Relaxed structures: LaAlSn

In LaAlSn, every La atom was replaced by Sr, Y, Ba or Lu. Each began in the structure of LaAlSn, and the atoms and the lattice relaxed within its symmetry.

LaAlSn (P-6m2), relaxed in r2SCAN (our DFT code):
{"group": "P-6m2", "cell": {"a": 4.581, "c": 4.424}, "sites": [["Al", "1b", 0, 0, 0.5], ["La", "1e", "2/3", "1/3", 0], ["Sn", "1d", "1/3", "2/3", 0.5]]}

LaAlSn (P-6m2), relaxed in LDA (VASP):
{"group": "P-6m2", "cell": {"a": 4.55, "c": 4.226}, "sites": [["Al", "1b", 0, 0, 0.5], ["La", "1e", "2/3", "1/3", 0], ["Sn", "1d", "1/3", "2/3", 0.5]]}

LaAlSn (P-6m2), relaxed in vdW-DF3-opt1 (Quantum ESPRESSO):
{"group": "P-6m2", "cell": {"a": 4.591, "c": 4.285}, "sites": [["Al", "1b", 0, 0, 0.5], ["La", "1e", "2/3", "1/3", 0], ["Sn", "1d", "1/3", "2/3", 0.5]]}

LaAlSn (P-6m2), relaxed in SCAN (VASP):
{"group": "P-6m2", "cell": {"a": 4.585, "c": 4.368}, "sites": [["Al", "1b", 0, 0, 0.5], ["La", "1e", "2/3", "1/3", 0], ["Sn", "1d", "1/3", "2/3", 0.5]]}

SrAlSn (P-6m2), unstable to distortion according to a learned potential, relaxed in r2SCAN (our DFT code):
{"group": "P-6m2", "cell": {"a": 4.585, "c": 4.826}, "sites": [["Al", "1b", 0, 0, 0.5], ["Sn", "1d", "1/3", "2/3", 0.5], ["Sr", "1e", "2/3", "1/3", 0]]}

SrAlSn (P-6m2), unstable to distortion according to a learned potential, relaxed in LDA (VASP):
{"group": "P-6m2", "cell": {"a": 4.545, "c": 4.613}, "sites": [["Al", "1b", 0, 0, 0.5], ["Sn", "1d", "1/3", "2/3", 0.5], ["Sr", "1e", "2/3", "1/3", 0]]}

SrAlSn (P-6m2), unstable to distortion according to a learned potential, relaxed in SCAN (VASP):
{"group": "P-6m2", "cell": {"a": 4.586, "c": 4.796}, "sites": [["Al", "1b", 0, 0, 0.5], ["Sn", "1d", "1/3", "2/3", 0.5], ["Sr", "1e", "2/3", "1/3", 0]]}

SrAlSn (P-6m2), unstable to distortion according to a learned potential, relaxed in HSE06 (our DFT code):
{"group": "P-6m2", "cell": {"a": 4.58, "c": 4.824}, "sites": [["Al", "1b", 0, 0, 0.5], ["Sn", "1d", "1/3", "2/3", 0.5], ["Sr", "1e", "2/3", "1/3", 0]]}

YAlSn (P-6m2), relaxed in PBEsol (our DFT code):
{"group": "P-6m2", "cell": {"a": 4.49, "c": 3.963}, "sites": [["Al", "1b", 0, 0, 0.5], ["Sn", "1d", "1/3", "2/3", 0.5], ["Y", "1e", "2/3", "1/3", 0]]}

YAlSn (P-6m2), relaxed in LDA (VASP):
{"group": "P-6m2", "cell": {"a": 4.467, "c": 3.925}, "sites": [["Al", "1b", 0, 0, 0.5], ["Sn", "1d", "1/3", "2/3", 0.5], ["Y", "1e", "2/3", "1/3", 0]]}

YAlSn (P-6m2), relaxed in vdW-DF3-opt1 (Quantum ESPRESSO):
{"group": "P-6m2", "cell": {"a": 4.508, "c": 3.982}, "sites": [["Al", "1b", 0, 0, 0.5], ["Sn", "1d", "1/3", "2/3", 0.5], ["Y", "1e", "2/3", "1/3", 0]]}

YAlSn (P-6m2), relaxed in SCAN (VASP):
{"group": "P-6m2", "cell": {"a": 4.509, "c": 4.025}, "sites": [["Al", "1b", 0, 0, 0.5], ["Sn", "1d", "1/3", "2/3", 0.5], ["Y", "1e", "2/3", "1/3", 0]]}

YAlSn (P-6m2), relaxed in HSE06 (our DFT code):
{"group": "P-6m2", "cell": {"a": 4.503, "c": 4.047}, "sites": [["Al", "1b", 0, 0, 0.5], ["Sn", "1d", "1/3", "2/3", 0.5], ["Y", "1e", "2/3", "1/3", 0]]}

BaAlSn (P-6m2), relaxed in LDA (VASP):
{"group": "P-6m2", "cell": {"a": 4.599, "c": 4.992}, "sites": [["Al", "1b", 0, 0, 0.5], ["Ba", "1e", "2/3", "1/3", 0], ["Sn", "1d", "1/3", "2/3", 0.5]]}

BaAlSn (P-6m2), relaxed in SCAN (VASP):
{"group": "P-6m2", "cell": {"a": 4.644, "c": 5.197}, "sites": [["Al", "1b", 0, 0, 0.5], ["Ba", "1e", "2/3", "1/3", 0], ["Sn", "1d", "1/3", "2/3", 0.5]]}

BaAlSn (P-6m2), relaxed in HSE06 (our DFT code):
{"group": "P-6m2", "cell": {"a": 4.635, "c": 5.211}, "sites": [["Al", "1b", 0, 0, 0.5], ["Ba", "1e", "2/3", "1/3", 0], ["Sn", "1d", "1/3", "2/3", 0.5]]}

LuAlSn (P-6m2), unstable to distortion according to a learned potential, relaxed in PBEsol (our DFT code):
{"group": "P-6m2", "cell": {"a": 4.809, "c": 3.244}, "sites": [["Al", "1b", 0, 0, 0.5], ["Lu", "1e", "2/3", "1/3", 0], ["Sn", "1d", "1/3", "2/3", 0.5]]}

LuAlSn (P-6m2), unstable to distortion according to a learned potential, relaxed in LDA (VASP):
{"group": "P-6m2", "cell": {"a": 4.775, "c": 3.211}, "sites": [["Al", "1b", 0, 0, 0.5], ["Lu", "1e", "2/3", "1/3", 0], ["Sn", "1d", "1/3", "2/3", 0.5]]}

LuAlSn (P-6m2), unstable to distortion according to a learned potential, relaxed in SCAN (VASP):
{"group": "P-6m2", "cell": {"a": 4.833, "c": 3.239}, "sites": [["Al", "1b", 0, 0, 0.5], ["Lu", "1e", "2/3", "1/3", 0], ["Sn", "1d", "1/3", "2/3", 0.5]]}

LuAlSn (P-6m2), unstable to distortion according to a learned potential, relaxed in HSE06 (our DFT code):
{"group": "P-6m2", "cell": {"a": 4.93, "c": 3.184}, "sites": [["Al", "1b", 0, 0, 0.5], ["Lu", "1e", "2/3", "1/3", 0], ["Sn", "1d", "1/3", "2/3", 0.5]]}

YAlSn (P-6m2), held on the lattice of LaAlSn, relaxed in r2SCAN (our DFT code):
{"group": "P-6m2", "cell": {"a": 4.581, "c": 4.424}, "sites": [["Al", "1b", 0, 0, 0.5], ["Sn", "1d", "1/3", "2/3", 0.5], ["Y", "1e", "2/3", "1/3", 0]]}

YAlSn (P-6m2), held on the lattice of LaAlSn, relaxed in PBEsol (our DFT code):
{"group": "P-6m2", "cell": {"a": 4.57, "c": 4.265}, "sites": [["Al", "1b", 0, 0, 0.5], ["Sn", "1d", "1/3", "2/3", 0.5], ["Y", "1e", "2/3", "1/3", 0]]}

YAlSn (P-6m2), held on the lattice of LaAlSn, relaxed in LDA (VASP):
{"group": "P-6m2", "cell": {"a": 4.55, "c": 4.226}, "sites": [["Al", "1b", 0, 0, 0.5], ["Sn", "1d", "1/3", "2/3", 0.5], ["Y", "1e", "2/3", "1/3", 0]]}

YAlSn (P-6m2), held on the lattice of LaAlSn, relaxed in SCAN (VASP):
{"group": "P-6m2", "cell": {"a": 4.585, "c": 4.368}, "sites": [["Al", "1b", 0, 0, 0.5], ["Sn", "1d", "1/3", "2/3", 0.5], ["Y", "1e", "2/3", "1/3", 0]]}

YAlSn (P-6m2), held on the lattice of LaAlSn, relaxed in HSE06 (our DFT code):
{"group": "P-6m2", "cell": {"a": 4.57, "c": 4.393}, "sites": [["Al", "1b", 0, 0, 0.5], ["Sn", "1d", "1/3", "2/3", 0.5], ["Y", "1e", "2/3", "1/3", 0]]}
